W3MnB2C (Cmcm)

The starting structure is that of W3CoB3 (Cmcm), with Co replaced by Mn, and the B on one of its sites replaced by C.

Method
VASP relaxed the atoms and the lattice in PBE, with PBE PAW potentials (B, C, Mn_pv, W_sv), a 520 eV cutoff, Gaussian smearing of 0.1 eV and 9×9×3 k-points along the computed cell's own vectors. The spins are collinear and spin–orbit coupling is left out, so no moment has an orbital part. An atom's moment is the part within a sphere round it, so the atoms' moments needn't add up to the cell's. In a test, such moments on V to Ni lay typically 0.2 to 0.4 μB from measured ordered moments. In a test, a search of spin orders like the one below ended with antiparallel spins for three in four known antiferromagnets, and with parallel ones for seven in eight ferromagnets.

Computing times, on virtual CPUs of a shared Intel Xeon server
Method | k-points | Work | Runs | Total CPU time
PBE (VASP) | 9×9×3 | 1 cell of 14 atoms, relaxed | 10 | 7.6 h
A total includes any relaxation, mostly from another method's geometry, and further runs for band edges, spin states, other properties or references, whose cells and meshes can differ.

The PBE formation energy is against the pure elements, each relaxed by the same method, and has no fitted corrections. In a test on known compounds, such values lay typically 0.05 eV per atom from measured enthalpies, and over 0.18 in one case of ten. It doesn't show whether the crystal is stable against other compounds.

Results
Net spin moment of the 14-atom cell: PBE gives 2.01 μB
Formation energy: PBE gives −0.032 eV/atom
Volume: PBE gives 10.41 Å³ per atom

In PBE the state given has parallel spins, and no gap or one of under 0.1 eV. Its spins started with sizes of 4 μB on Mn. The crystal was first relaxed from a start with parallel spins, and two other patterns of signs were then tried at that geometry. The first state is the one given. The nearest other had antiparallel spins that cancel, and lay 9 meV per atom of Mn above it. So small a difference leaves the true order open. The relaxation kept the symmetry of the atoms and their starting spins. Any distortions of under 0.02 Å were then averaged out.

Structure
The crystal is orthorhombic (Cmcm). Its 14-atom cell in JSON:
{"lattice_angstrom": [[1.5669, -4.346, 0.0], [1.5669, 4.346, 0.0], [0.0, 0.0, 10.7047]], "species": ["B", "B", "B", "B", "C", "C", "Mn", "Mn", "W", "W", "W", "W", "W", "W"], "fractional": [[0.0933, 0.9067, 0.1032], [0.9067, 0.0933, 0.8968], [0.9067, 0.0933, 0.6032], [0.0933, 0.9067, 0.3968], [0.7933, 0.2067, 0.75], [0.2067, 0.7933, 0.25], [0.5, 0.5, 0.5], [0.5, 0.5, 0.0], [0.4903, 0.5097, 0.75], [0.5097, 0.4903, 0.25], [0.7909, 0.2091, 0.1101], [0.2091, 0.7909, 0.8899], [0.2091, 0.7909, 0.6101], [0.7909, 0.2091, 0.3899]]}

Spin moments in μB, in the same order of atoms:
PBE: −0.01 −0.01 −0.01 −0.01 0.00 0.00 1.01 1.01 −0.02 −0.02 0.01 0.01 0.01 0.01